Tetragonal BaCuIrAs2 from first principles

BaCuIrAs2 was built from BaCuCoAs2 (I-4m2; itself made from BaPd2As2 by substitution) by replacing Co by Ir.

We optimised the atoms and lattice with plane-wave PBE in GPAW, keeping the symmetry. For comparison we relaxed it with the machine-learned potential SevenNet-l3i5, r2SCAN (our DFT code) and PBEsol (our DFT code).

Computing times, on virtual CPUs of a shared Intel Xeon (Granite Rapids) server
Method | k-points | One run
PBE (GPAW) | 6×6×6 | not given
PBEsol (our DFT code) | 6×6×6 | 66 s on 1 CPU
r2SCAN (our DFT code) | 6×6×6 | 2.7 min on 2 CPUs
SevenNet-l3i5 | n/a | under 1 s on 1 CPU
One run is the wall time to compute the 10-atom cell from scratch, at fixed geometry with those k-points, plus any analysis of its bands, orbitals and charges, which differs between methods.

A machine-learned potential finds that this structure, once disturbed, distorts and gains at least 12 meV per atom. The density of states is a broadened average over interpolated bands, and can be 20% or more from the value at the Fermi level itself.

The crystal is tetragonal (I-4m2). Its 10-atom cell in POSCAR format:
BaCuIrAs2
1.0
4.2176 -4.2176 0
4.2176 4.2176 0
-2.1088 2.1088 6.1597
Ir Cu As Ba
2 2 4 2
Direct
0.5 0.25 0.5
0 0.75 0.5
0.5 0.75 0.5
0 0.25 0.5
0.6448 0 0.2895
0.3552 0 0.7105
0.1448 0.5 0.2895
0.8552 0.5 0.7105
0 0 0
0.5 0.5 0

Method | Formation energy (eV/atom) | Volume per atom (Å³) | Bulk modulus (GPa) | Density of states within 0.4 eV of E_F (states/eV per atom)
PBE | −0.490 | 21.91 | n/a | 0.67
SevenNet-l3i5 | −0.573 | 21.50 | 66 | n/a
r2SCAN | −0.614 | 21.51 | n/a | 0.62
PBEsol | −0.513 | 20.65 | n/a | 0.65

It has no band gap in PBE.

At 0 K, SevenNet-l3i5 finds no imaginary vibration in a supercell of 80 atoms.